Relaxed structures: Ca2V2O7

In Ca2V2O7, every V atom was replaced by As, Sb, Ta or Bi. Each began in the structure of Ca2V2O7, and the atoms and the lattice relaxed within its symmetry.

Ca2V2O7 (P-1), relaxed in PBEsol:
{"group": "P-1", "cell": {"a": 6.637, "b": 6.923, "c": 7.003, "alpha": 85.61, "beta": 63.87, "gamma": 82.36}, "sites": [["Ca", "2i", 0.2383, 0.4523, 0.2383], ["Ca", "2i", 0.2444, 0.8408, 0.8295], ["O", "2i", 0.0398, 0.9053, 0.6305], ["O", "2i", 0.1384, 0.179, 0.9209], ["O", "2i", 0.1534, 0.4478, 0.6041], ["O", "2i", 0.2574, 0.7877, 0.1689], ["O", "2i", 0.3626, 0.5056, 0.8625], ["O", "2i", 0.3879, 0.1328, 0.2389], ["O", "2i", 0.4523, 0.8002, 0.4365], ["V", "2i", 0.2246, 0.9511, 0.3444], ["V", "2i", 0.3008, 0.3331, 0.7346]]}

Ca2As2O7 (P-1), relaxed in r2SCAN:
{"group": "P-1", "cell": {"a": 6.635, "b": 6.972, "c": 6.998, "alpha": 85.67, "beta": 63.06, "gamma": 82.35}, "sites": [["As", "2i", 0.2318, 0.9379, 0.3534], ["As", "2i", 0.2973, 0.3375, 0.7419], ["Ca", "2i", 0.2359, 0.4455, 0.2416], ["Ca", "2i", 0.2444, 0.844, 0.8422], ["O", "2i", 0.0501, 0.9133, 0.627], ["O", "2i", 0.1476, 0.1812, 0.9313], ["O", "2i", 0.1595, 0.4488, 0.6068], ["O", "2i", 0.2498, 0.778, 0.1803], ["O", "2i", 0.3596, 0.5081, 0.8621], ["O", "2i", 0.3779, 0.1287, 0.2588], ["O", "2i", 0.4537, 0.7906, 0.435]]}

Ca2As2O7 (P-1), relaxed in PBEsol:
{"group": "P-1", "cell": {"a": 6.625, "b": 6.967, "c": 6.996, "alpha": 85.45, "beta": 63.13, "gamma": 82.21}, "sites": [["As", "2i", 0.2319, 0.9392, 0.3521], ["As", "2i", 0.2957, 0.3369, 0.7429], ["Ca", "2i", 0.2373, 0.4483, 0.243], ["Ca", "2i", 0.2443, 0.8436, 0.8424], ["O", "2i", 0.0501, 0.9126, 0.6283], ["O", "2i", 0.1465, 0.1778, 0.9321], ["O", "2i", 0.1566, 0.45, 0.6071], ["O", "2i", 0.2518, 0.7781, 0.1778], ["O", "2i", 0.3577, 0.5083, 0.8649], ["O", "2i", 0.3787, 0.1318, 0.2577], ["O", "2i", 0.4531, 0.7906, 0.4367]]}

Ca2As2O7 (P-1), relaxed in r2SCAN+rVV10:
{"group": "P-1", "cell": {"a": 6.611, "b": 6.935, "c": 6.955, "alpha": 86.03, "beta": 63.05, "gamma": 82.75}, "sites": [["As", "2i", 0.232, 0.9358, 0.3538], ["As", "2i", 0.2989, 0.3383, 0.7395], ["Ca", "2i", 0.234, 0.4406, 0.2387], ["Ca", "2i", 0.2439, 0.8441, 0.8425], ["O", "2i", 0.0478, 0.9129, 0.6287], ["O", "2i", 0.1485, 0.1833, 0.9332], ["O", "2i", 0.1605, 0.449, 0.6043], ["O", "2i", 0.2492, 0.7743, 0.1803], ["O", "2i", 0.3634, 0.5102, 0.859], ["O", "2i", 0.3804, 0.1266, 0.2569], ["O", "2i", 0.4526, 0.7916, 0.4379]]}

Ca2Sb2O7 (P-1), relaxed in PBEsol:
{"group": "P-1", "cell": {"a": 6.895, "b": 7.303, "c": 7.348, "alpha": 82.2, "beta": 80.11, "gamma": 63.82}, "sites": [["Ca", "2i", 0.2414, 0.852, 0.8424], ["Ca", "2i", 0.2516, 0.2488, 0.4625], ["O", "2i", 0.0563, 0.6388, 0.9242], ["O", "2i", 0.1302, 0.6046, 0.4667], ["O", "2i", 0.1385, 0.941, 0.1531], ["O", "2i", 0.2688, 0.1638, 0.772], ["O", "2i", 0.3388, 0.8843, 0.5159], ["O", "2i", 0.386, 0.2531, 0.1545], ["O", "2i", 0.4527, 0.4405, 0.785], ["Sb", "2i", 0.2367, 0.3425, 0.9463], ["Sb", "2i", 0.2808, 0.7531, 0.3397]]}

Ca2Sb2O7 (P-1), relaxed in r2SCAN+rVV10:
{"group": "P-1", "cell": {"a": 6.894, "b": 7.269, "c": 7.329, "alpha": 82.58, "beta": 80.47, "gamma": 63.55}, "sites": [["Ca", "2i", 0.2413, 0.8493, 0.8415], ["Ca", "2i", 0.2513, 0.2457, 0.4596], ["O", "2i", 0.0526, 0.6392, 0.9231], ["O", "2i", 0.1332, 0.6029, 0.4678], ["O", "2i", 0.14, 0.9386, 0.1548], ["O", "2i", 0.2672, 0.1644, 0.771], ["O", "2i", 0.3421, 0.8801, 0.5149], ["O", "2i", 0.3865, 0.2546, 0.1519], ["O", "2i", 0.4507, 0.442, 0.7863], ["Sb", "2i", 0.2365, 0.3434, 0.9447], ["Sb", "2i", 0.2829, 0.7491, 0.3395]]}

Ca2Ta2O7 (P-1), relaxed in r2SCAN:
{"group": "P-1", "cell": {"a": 6.918, "b": 7.303, "c": 7.306, "alpha": 81.86, "beta": 79.79, "gamma": 64.25}, "sites": [["Ca", "2i", 0.2406, 0.8514, 0.8418], ["Ca", "2i", 0.2508, 0.2435, 0.4677], ["O", "2i", 0.0498, 0.6401, 0.9255], ["O", "2i", 0.1335, 0.9248, 0.1648], ["O", "2i", 0.1337, 0.6055, 0.4646], ["O", "2i", 0.2762, 0.1639, 0.7833], ["O", "2i", 0.3408, 0.8795, 0.5119], ["O", "2i", 0.3851, 0.2452, 0.153], ["O", "2i", 0.4521, 0.4418, 0.7897], ["Ta", "2i", 0.2342, 0.345, 0.952], ["Ta", "2i", 0.2903, 0.7435, 0.3396]]}

Ca2Ta2O7 (P-1), relaxed in PBEsol:
{"group": "P-1", "cell": {"a": 6.884, "b": 7.279, "c": 7.284, "alpha": 81.63, "beta": 64.37, "gamma": 79.64}, "sites": [["Ca", "2i", 0.2405, 0.8419, 0.8531], ["Ca", "2i", 0.2508, 0.4685, 0.2443], ["O", "2i", 0.0504, 0.9258, 0.641], ["O", "2i", 0.132, 0.4656, 0.6055], ["O", "2i", 0.1327, 0.1641, 0.9253], ["O", "2i", 0.2779, 0.7829, 0.1631], ["O", "2i", 0.3395, 0.5124, 0.8817], ["O", "2i", 0.3855, 0.1547, 0.2447], ["O", "2i", 0.4517, 0.7885, 0.4439], ["Ta", "2i", 0.2346, 0.9521, 0.3451], ["Ta", "2i", 0.2903, 0.3401, 0.7438]]}

Ca2Ta2O7 (P-1), relaxed in r2SCAN+rVV10:
{"group": "P-1", "cell": {"a": 6.895, "b": 7.26, "c": 7.271, "alpha": 82.01, "beta": 80.07, "gamma": 64.18}, "sites": [["Ca", "2i", 0.2407, 0.8499, 0.8412], ["Ca", "2i", 0.2506, 0.2422, 0.4655], ["O", "2i", 0.0477, 0.6417, 0.9244], ["O", "2i", 0.134, 0.9248, 0.1645], ["O", "2i", 0.1343, 0.604, 0.4659], ["O", "2i", 0.2774, 0.1632, 0.7813], ["O", "2i", 0.3431, 0.8782, 0.5121], ["O", "2i", 0.3872, 0.2436, 0.1524], ["O", "2i", 0.4507, 0.4466, 0.7902], ["Ta", "2i", 0.235, 0.3451, 0.9508], ["Ta", "2i", 0.2918, 0.7411, 0.3395]]}

Ca2Bi2O7 (P-1), relaxed in PBEsol:
{"group": "P-1", "cell": {"a": 7.043, "b": 7.446, "c": 7.579, "alpha": 80.22, "beta": 79.01, "gamma": 64.25}, "sites": [["Bi", "2i", 0.2399, 0.3282, 0.9515], ["Bi", "2i", 0.2688, 0.766, 0.3438], ["Ca", "2i", 0.243, 0.8504, 0.8437], ["Ca", "2i", 0.2593, 0.2537, 0.4674], ["O", "2i", 0.0736, 0.6384, 0.9379], ["O", "2i", 0.1124, 0.6064, 0.4783], ["O", "2i", 0.1391, 0.9602, 0.1391], ["O", "2i", 0.2714, 0.155, 0.7665], ["O", "2i", 0.3297, 0.8988, 0.5246], ["O", "2i", 0.3907, 0.2446, 0.1671], ["O", "2i", 0.4557, 0.4406, 0.7747]]}

Ca2Bi2O7 (P-1), relaxed in r2SCAN+rVV10:
{"group": "P-1", "cell": {"a": 7.042, "b": 7.403, "c": 7.567, "alpha": 81.11, "beta": 79.71, "gamma": 63.81}, "sites": [["Bi", "2i", 0.2406, 0.3283, 0.9499], ["Bi", "2i", 0.2698, 0.7607, 0.3419], ["Ca", "2i", 0.2441, 0.8449, 0.8415], ["Ca", "2i", 0.2605, 0.2496, 0.4656], ["O", "2i", 0.0708, 0.6388, 0.9414], ["O", "2i", 0.1152, 0.6052, 0.4798], ["O", "2i", 0.1406, 0.9579, 0.1402], ["O", "2i", 0.2705, 0.1541, 0.7652], ["O", "2i", 0.3339, 0.8932, 0.5224], ["O", "2i", 0.39, 0.2459, 0.1656], ["O", "2i", 0.4533, 0.4441, 0.7786]]}

Ca2Ta2O7 (P-1), held on the lattice of Ca2V2O7, relaxed in r2SCAN:
{"group": "P-1", "cell": {"a": 6.661, "b": 6.943, "c": 7.024, "alpha": 85.8, "beta": 63.81, "gamma": 82.68}, "sites": [["Ca", "2i", 0.2336, 0.839, 0.8475], ["Ca", "2i", 0.2405, 0.4297, 0.2261], ["O", "2i", 0.0267, 0.9022, 0.6464], ["O", "2i", 0.1352, 0.1729, 0.9259], ["O", "2i", 0.1425, 0.4718, 0.5864], ["O", "2i", 0.2591, 0.7534, 0.1669], ["O", "2i", 0.3682, 0.5169, 0.8573], ["O", "2i", 0.4137, 0.1302, 0.2167], ["O", "2i", 0.4434, 0.8049, 0.4699], ["Ta", "2i", 0.2377, 0.9355, 0.3449], ["Ta", "2i", 0.2984, 0.3402, 0.7207]]}

Ca2Ta2O7 (P-1), held on the lattice of Ca2V2O7, relaxed in PBEsol:
{"group": "P-1", "cell": {"a": 6.637, "b": 6.923, "c": 7.003, "alpha": 85.61, "beta": 63.87, "gamma": 82.37}, "sites": [["Ca", "2i", 0.2336, 0.8388, 0.8483], ["Ca", "2i", 0.2418, 0.4317, 0.227], ["O", "2i", 0.0274, 0.9022, 0.6475], ["O", "2i", 0.134, 0.1715, 0.9253], ["O", "2i", 0.1407, 0.4743, 0.5871], ["O", "2i", 0.2616, 0.7535, 0.1659], ["O", "2i", 0.367, 0.517, 0.8598], ["O", "2i", 0.414, 0.1321, 0.2167], ["O", "2i", 0.4434, 0.8045, 0.4724], ["Ta", "2i", 0.2383, 0.9363, 0.3454], ["Ta", "2i", 0.2981, 0.3404, 0.7212]]}

Ca2Ta2O7 (P-1), held on the lattice of Ca2V2O7, relaxed in r2SCAN+rVV10:
{"group": "P-1", "cell": {"a": 6.627, "b": 6.877, "c": 6.967, "alpha": 86.31, "beta": 63.94, "gamma": 83.48}, "sites": [["Ca", "2i", 0.2334, 0.8399, 0.847], ["Ca", "2i", 0.2339, 0.4193, 0.2223], ["O", "2i", 0.0224, 0.8964, 0.6462], ["O", "2i", 0.1362, 0.1783, 0.9301], ["O", "2i", 0.1483, 0.4744, 0.5801], ["O", "2i", 0.2445, 0.7472, 0.1697], ["O", "2i", 0.3802, 0.5186, 0.8488], ["O", "2i", 0.4188, 0.1235, 0.2054], ["O", "2i", 0.443, 0.8107, 0.4715], ["Ta", "2i", 0.2367, 0.9311, 0.3434], ["Ta", "2i", 0.302, 0.3411, 0.7157]]}
